Crystal record: Sc2GeTe4 (Fd-3m)

Sc2GeTe4 was modelled from Sc2GeSe4 (Fd-3m) by replacing Se by Te.

VASP relaxed the cell in r2SCAN, with PBE PAW potentials (Sc_sv, Ge_d, Te), a 520 eV cutoff, Gaussian smearing of 0.02 eV. A copy was also relaxed with the hybrid HSE06 (VASP) and PBEsol (VASP).

Computing times, on virtual CPUs of a shared Intel Xeon server
Method | k-points | One run
r2SCAN (VASP) | 4×4×4 | 5.7 min on 2 CPUs
PBEsol (VASP) | 4×4×4 | 5.2 min on 1 CPU
mBJ (VASP) | 4×4×4 | 26 min on 1 CPU
PBE0 (VASP) | 2×2×2 | 6.8 min on 8 CPUs
HSE06 (VASP) | 2×2×2 | 5.8 min on 16 CPUs
One run is the wall time to compute the 14-atom cell from scratch, at fixed geometry with those k-points, plus any analysis of its bands, orbitals and charges, which differs between methods. Semilocal runs correct the energies, forces and stresses of HSE06 (VASP) for a coarse k-mesh, and a single run's time leaves them out.

Spin-orbit coupling is left out of the properties listed below, though the crystal holds Te. The HSE06 k-mesh is coarse, which can put its gap about 0.05 eV off.

The crystal is cubic (Fd-3m). Its primitive cell in extended XYZ format, in Å:
14
Lattice="0 6.0966 6.0966 6.0966 0 6.0966 6.0966 6.0966 0" pbc="T T T"
Sc 7.621 7.621 7.621
Sc 7.621 4.572 4.572
Sc 4.572 4.572 7.621
Sc 4.572 7.621 4.572
Ge 0 0 0
Ge 3.048 3.048 3.048
Te 10.557 10.557 10.557
Te 4.685 4.685 4.685
Te 4.685 7.509 7.509
Te 10.557 7.733 7.733
Te 7.733 7.733 10.557
Te 7.509 7.509 4.685
Te 7.509 4.685 7.509
Te 7.733 10.557 7.733

At 0 K, PBEsol finds no imaginary vibration at the zone centre.

Band gap (eV): r2SCAN gives 0.65, HSE06 gives 0.94, PBEsol gives 0.40
Formation energy (eV/atom): r2SCAN gives −0.984, HSE06 gives −0.992, PBEsol gives −0.817
Volume per atom (Å³): r2SCAN gives 32.37, HSE06 gives 32.40, PBEsol gives 31.10
Bulk modulus (GPa): r2SCAN gives 43, PBEsol gives 43

In r2SCAN the gap is indirect; the valence edge is mainly Te p and Sc d; the conduction edge is mainly Sc d. PBE0 typically makes a semiconductor's gap 0.5 eV too wide. The hybrid PBE0 in the program VASP disagrees on the band gap, giving 1.44 eV. GAM in the program VASP disagrees on the formation energy, giving −0.535 eV/atom.